Relaxed structures: La2GaTe

Films of La2GaTe with (11-20) faces were cut to different thicknesses. Each has the bulk's composition, and bare surfaces. Indices refer to the conventional cell of the ordered crystal (R-3m). The in-plane lattice was held at the bulk's, and all atoms relaxed.

The (11-20) surface of La2GaTe (R-3m), 4.3 Å film, relaxed in r2SCAN:
8
Lattice="8.3422 -0.0038 0 -2.2957 7.2295 0 0 0 15.1503" pbc="T T F"
Te 4.171 -0.002 6.279
La 1.483 1.946 6.649
La 4.564 5.279 6.649
Ga -1.148 3.615 6.951
Ga 0 0 8.199
La 5.711 1.665 8.501
La 0.335 5.561 8.501
Te 3.023 3.613 8.871

The (11-20) surface of La2GaTe (R-3m), 4.3 Å film, relaxed in PBEsol:
8
Lattice="8.2087 0.0023 0 -2.2538 7.0975 0 0 0 15.1503" pbc="T T F"
Te 4.104 0.001 6.206
La 1.523 1.994 6.652
La 4.431 5.106 6.652
Ga -1.127 3.549 7.064
Ga 0 0 8.086
La 5.558 1.557 8.498
La 0.397 5.543 8.498
Te 2.977 3.55 8.944

The (11-20) surface of La2GaTe (R-3m), 6.5 Å film, relaxed in r2SCAN:
12
Lattice="8.3422 -0.0038 0 -2.2957 7.2295 0 0 0 17.3005" pbc="T T F"
Te 4.171 -0.002 6.017
La 1.351 1.819 6.694
La 4.696 5.407 6.694
Ga -1.148 3.615 7.378
Ga 0 0 8.65
La 5.46 1.403 8.65
Te 3.023 3.613 8.65
La 0.586 5.823 8.65
Ga -1.148 3.615 9.923
La 1.351 1.819 10.607
La 4.696 5.407 10.607
Te 4.171 -0.002 11.283

The (11-20) surface of La2GaTe (R-3m), 6.5 Å film, relaxed in PBEsol:
12
Lattice="8.2087 0.0023 0 -2.2538 7.0975 0 0 0 17.3005" pbc="T T F"
Te 4.104 0.001 6.017
La 1.389 1.77 6.704
La 4.566 5.33 6.704
Ga -1.127 3.549 7.381
Ga 0 0 8.65
La 5.339 1.36 8.65
Te 2.977 3.55 8.65
La 0.616 5.74 8.65
Ga -1.127 3.549 9.919
La 1.389 1.77 10.597
La 4.566 5.33 10.597
Te 4.104 0.001 11.283

The (11-20) surface of La2GaTe (R-3m), 8.6 Å film, relaxed in r2SCAN:
16
Lattice="8.3422 -0.0038 0 -2.2957 7.2295 0 0 0 19.4508" pbc="T T F"
Te 4.171 -0.002 6.056
La 1.18 1.697 6.719
La 4.866 5.529 6.719
Ga -1.148 3.615 7.859
Te 3.023 3.613 8.249
La 5.489 1.408 8.67
La 0.558 5.818 8.67
Ga 0 0 8.88
Ga -1.148 3.615 10.57
La 1.706 2.203 10.781
La 4.341 5.023 10.781
Te 4.171 -0.002 11.202
Ga 0 0 11.592
La 6.014 1.914 12.732
La 0.033 5.311 12.732
Te 3.023 3.613 13.395

The (11-20) surface of La2GaTe (R-3m), 8.6 Å film, relaxed in PBEsol:
16
Lattice="8.2087 0.0023 0 -2.2538 7.0975 0 0 0 19.4508" pbc="T T F"
Te 4.104 0.001 6.107
La 1.212 1.603 6.727
La 4.743 5.497 6.727
Ga -1.127 3.549 7.849
Te 2.977 3.55 8.214
La 5.373 1.379 8.726
La 0.582 5.721 8.726
Ga 0 0 8.916
Ga -1.127 3.549 10.535
La 1.709 2.172 10.725
La 4.246 4.928 10.725
Te 4.104 0.001 11.236
Ga 0 0 11.601
La 5.87 1.948 12.724
La 0.085 5.152 12.724
Te 2.977 3.55 13.344

The (11-20) surface of La2GaTe (R-3m), 10.8 Å film, relaxed in r2SCAN:
20
Lattice="8.3422 -0.0038 0 -2.2957 7.2295 0 0 0 21.601" pbc="T T F"
Te 4.171 -0.002 6.274
La 1.437 1.771 6.573
La 4.609 5.454 6.573
Ga -1.148 3.615 6.831
Ga 0 0 8.409
La 5.722 1.745 8.607
Te 3.023 3.613 8.639
La 0.324 5.481 8.607
Te 4.171 -0.002 10.801
La 1.308 1.714 10.801
Ga -1.148 3.615 10.801
La 4.738 5.512 10.801
La 5.722 1.745 12.994
Te 3.023 3.613 12.962
La 0.324 5.481 12.994
Ga 0 0 13.192
Ga -1.148 3.615 14.77
La 1.437 1.771 15.028
La 4.609 5.454 15.028
Te 4.171 -0.002 15.327

The (11-20) surface of La2GaTe (R-3m), 10.8 Å film, relaxed in PBEsol:
20
Lattice="8.2087 0.0023 0 -2.2538 7.0975 0 0 0 21.601" pbc="T T F"
Te 4.104 0.001 6.326
La 1.446 1.739 6.632
La 4.509 5.361 6.632
Ga -1.127 3.549 6.888
Ga 0 0 8.483
La 5.607 1.703 8.644
La 0.348 5.397 8.644
Te 2.977 3.55 8.68
Te 4.104 0.001 10.801
La 1.344 1.693 10.801
Ga -1.127 3.549 10.801
La 4.611 5.407 10.801
Te 2.977 3.55 12.921
La 5.607 1.703 12.957
La 0.348 5.397 12.957
Ga 0 0 13.118
Ga -1.127 3.549 14.713
La 1.446 1.739 14.969
La 4.509 5.361 14.969
Te 4.104 0.001 15.275
